Relaxed structures: TiH2

In TiH2, a fraction x of the Ti atoms was replaced by Hf. Every composition used one cell of 12 atoms with 4 of these sites, and the atoms and the lattice relaxed.

HfTi3H8 (I4/mmm), relaxed in LDA (SIESTA):
{"group": "I4/mmm", "cell": {"a": 4.483, "c": 8.652}, "sites": [["H", "16m", 0.2418, 0.2418, 0.3706], ["Hf", "2a", 0, 0, 0], ["Ti", "2b", 0, 0, 0.5], ["Ti", "4d", 0, 0.5, 0.25]]}

HfTiH4 (P4/mmm), relaxed in PBEsol (Quantum ESPRESSO):
{"group": "P4/mmm", "cell": {"a": 3.32, "c": 4.218}, "sites": [["H", "4i", 0, 0.5, 0.2658], ["Hf", "1a", 0, 0, 0], ["Ti", "1d", 0.5, 0.5, 0.5]]}

HfTiH4 (P4/mmm), relaxed in LDA (VASP):
{"group": "P4/mmm", "cell": {"a": 3.299, "c": 4.181}, "sites": [["H", "4i", 0, 0.5, 0.2661], ["Hf", "1a", 0, 0, 0], ["Ti", "1d", 0.5, 0.5, 0.5]]}

Hf3TiH8 (I4/mmm), relaxed in LDA (SIESTA):
{"group": "I4/mmm", "cell": {"a": 4.746, "c": 8.482}, "sites": [["H", "16m", 0.2427, 0.2427, 0.3789], ["Hf", "2a", 0, 0, 0], ["Hf", "4d", 0, 0.5, 0.25], ["Ti", "2b", 0, 0, 0.5]]}
